Relaxed structures: CdZnSSe

Biaxial strain was applied to CdZnSSe in the (0001) plane. Positive strain is tensile. Indices refer to the conventional cell of the ordered crystal (P3m1). The atoms and the rest of the lattice relaxed, so that the only stress is the imposed one.

CdZnSSe (P3m1), +2% biaxial strain in the (0001) plane, relaxed in PBE (VASP):
{"group": "P3m1", "cell": {"a": 4.202, "c": 6.666}, "sites": [["Cd", "1c", "2/3", "1/3", 0.9896], ["S", "1a", 0, 0, 0.8617], ["Se", "1c", "2/3", "1/3", 0.3926], ["Zn", "1a", 0, 0, 0.5078]]}

CdZnSSe (P3m1), +2% biaxial strain in the (0001) plane, other dimensions held, relaxed in PBE (VASP):
{"group": "P3m1", "cell": {"a": 4.202, "c": 6.759}, "sites": [["Cd", "1c", "2/3", "1/3", 0.9909], ["S", "1a", 0, 0, 0.8602], ["Se", "1c", "2/3", "1/3", 0.3913], ["Zn", "1a", 0, 0, 0.5092]]}
